Relaxed structures: Y2FeCoGe4

The Fe and Co atoms of Y2FeCoGe4 were arranged in different patterns on the sites that they share. All patterns used one cell of 24 atoms with 6 of these sites, and the atoms and the lattice relaxed.

Y2FeCoGe4 (C2), Amm2 order, relaxed in r2SCAN:
{"group": "C2", "cell": {"a": 4.147, "b": 16.476, "c": 4.134, "beta": 90.08}, "sites": [["Co", "2a", 0, 0.5718, 0], ["Fe", "2b", 0, 0.2092, 0.5], ["Ge", "2a", 0, 0.141, 0], ["Ge", "2a", 0, 0.4362, 0], ["Ge", "2b", 0, 0.3452, 0.5], ["Ge", "2b", 0, 0.6403, 0.5], ["Y", "2a", 0, 0.781, 0], ["Y", "2b", 0, 0.0004, 0.5]]}

Y2FeCoGe4 (C2), Amm2 order, relaxed in PBEsol:
{"group": "C2", "cell": {"a": 4.1, "b": 16.397, "c": 4.117, "beta": 90.06}, "sites": [["Co", "2b", 0, 0.5716, 0.5], ["Fe", "2a", 0, 0.2094, 0], ["Ge", "2a", 0, 0.3457, 0], ["Ge", "2a", 0, 0.64, 0], ["Ge", "2b", 0, 0.141, 0.5], ["Ge", "2b", 0, 0.4358, 0.5], ["Y", "2a", 0, 0.0001, 0], ["Y", "2b", 0, 0.7815, 0.5]]}

Y2FeCoGe4 (C2), C2 order, relaxed in PBEsol:
{"group": "C2", "cell": {"a": 9.183, "b": 16.386, "c": 5.827, "beta": 108.78}, "sites": [["Co", "2b", 0, 0.1225, 0.5], ["Co", "4c", 0.1666, 0.7625, 0.3338], ["Fe", "2a", 0, 0.2601, 0], ["Fe", "4c", 0.1671, 0.6248, 0.833], ["Ge", "2a", 0, 0.3965, 0], ["Ge", "2a", 0, 0.6929, 0], ["Ge", "2b", 0, 0.6938, 0.5], ["Ge", "2b", 0, 0.9868, 0.5], ["Ge", "4c", 0.1657, 0.8982, 0.3322], ["Ge", "4c", 0.1665, 0.1921, 0.3375], ["Ge", "4c", 0.167, 0.1931, 0.8292], ["Ge", "4c", 0.1674, 0.4884, 0.8343], ["Y", "2a", 0, 0.0519, 0], ["Y", "2b", 0, 0.3333, 0.5], ["Y", "4c", 0.1654, 0.5522, 0.3328], ["Y", "4c", 0.1679, 0.8335, 0.8337]]}

Y2FeCoGe4 (P1), relaxed in PBEsol:
24
Lattice="-4.1868 4.3003 -0.0448 -4.0501 -8.4669 0.1302 4.0934 1.9677 7.8047" pbc="T T T"
Co -1.936 -1.901 1.245
Co -6.16 -1.783 1.337
Fe -2.088 2.422 1.339
Ge -2.065 -4.007 2.241
Ge -4.049 -2.262 2.246
Ge -2.144 0.143 2.227
Ge -4.143 1.837 2.235
Ge -4.079 -6.632 2.338
Ge -6.182 -3.932 2.252
Fe -4.141 -4.516 3.138
Fe -0.026 -0.362 3.068
Co -4.264 -0.237 3.24
Y -2.079 -2.098 4.519
Y -2.115 2.123 4.451
Y -2.017 -6.363 4.576
Ge -0.006 0.001 5.325
Ge -4.1 -4.222 5.395
Ge -0.006 -4.24 5.503
Ge 2.081 -0.215 6.824
Ge -2.087 -0.159 6.9
Ge -2.069 -4.406 7.015
Y -0.017 1.938 7.736
Y -0.102 6.211 7.691
Y 0.005 -2.28 7.82
